Relaxed structures: Sn2SeCTe5

In Sn2SeCTe5, every Sn atom was replaced by Si or Pb. Each began in the structure of Sn2SeCTe5, and the atoms and the lattice relaxed within its symmetry.

Pb2SeCTe5 (P3m1), held on the lattice of Sn2SeCTe5, relaxed in rev-vdW-DF2 (VASP) (doubtful: the result may have an error that comes from the set-up or the analysis):
{"group": "P3m1", "cell": {"a": 4.124, "c": 16.974}, "sites": [["C", "1a", 0, 0, 0.8262], ["Pb", "1b", "1/3", "2/3", 0.6309], ["Pb", "1c", "2/3", "1/3", 0.3769], ["Se", "1a", 0, 0, 0.1378], ["Te", "1a", 0, 0, 0.5214], ["Te", "1b", "1/3", "2/3", 0.268], ["Te", "1b", "1/3", "2/3", 0.9271], ["Te", "1c", "2/3", "1/3", 0.0389], ["Te", "1c", "2/3", "1/3", 0.7728]]}
